Relaxed structures: Sr3Ru2O7

Biaxial strain was applied to Sr3Ru2O7 in the (100) plane. Positive strain is tensile. The atoms and the rest of the lattice relaxed, so that the only stress is the imposed one.

Sr3Ru2O7 (I4/mmm), -0.75% biaxial strain in the (100) plane, spin-polarized, relaxed in PBE (VASP):
{"group": "Immm", "cell": {"a": 3.942, "b": 3.986, "c": 20.32}, "sites": [["O", "2b", 0, 0.5, 0.5], ["O", "4i", 0, 0, 0.0967], ["O", "4i", 0, 0, 0.4037], ["O", "4j", 0, 0.5, 0.3037], ["Ru", "4j", 0, 0.5, 0.4021], ["Sr", "2d", 0, 0.5, 0], ["Sr", "4j", 0, 0.5, 0.184]]}

Sr3Ru2O7 (I4/mmm), -1.5% biaxial strain in the (100) plane, spin-polarized, relaxed in PBE (VASP):
{"group": "Immm", "cell": {"a": 3.912, "b": 4.005, "c": 20.166}, "sites": [["O", "2b", 0, 0.5, 0.5], ["O", "4i", 0, 0, 0.0969], ["O", "4i", 0, 0, 0.4039], ["O", "4j", 0, 0.5, 0.3033], ["Ru", "4j", 0, 0.5, 0.402], ["Sr", "2d", 0, 0.5, 0], ["Sr", "4j", 0, 0.5, 0.1839]]}

Sr3Ru2O7 (I4/mmm), -2.25% biaxial strain in the (100) plane, spin-polarized, relaxed in PBE (VASP):
{"group": "Immm", "cell": {"a": 3.882, "b": 4.029, "c": 20.013}, "sites": [["O", "2a", 0, 0, 0], ["O", "4i", 0, 0, 0.1972], ["O", "4j", 0, 0.5, 0.0958], ["O", "4j", 0, 0.5, 0.4028], ["Ru", "4i", 0, 0, 0.0982], ["Sr", "2c", 0, 0, 0.5], ["Sr", "4i", 0, 0, 0.3163]]}

Sr3Ru2O7 (I4/mmm), -2.25% biaxial strain in the (100) plane, other dimensions held, spin-polarized, relaxed in PBE (VASP):
{"group": "Immm", "cell": {"a": 3.882, "b": 3.972, "c": 20.013}, "sites": [["O", "2b", 0, 0.5, 0.5], ["O", "4i", 0, 0, 0.0969], ["O", "4i", 0, 0, 0.404], ["O", "4j", 0, 0.5, 0.3027], ["Ru", "4j", 0, 0.5, 0.4017], ["Sr", "2d", 0, 0.5, 0], ["Sr", "4j", 0, 0.5, 0.1841]]}
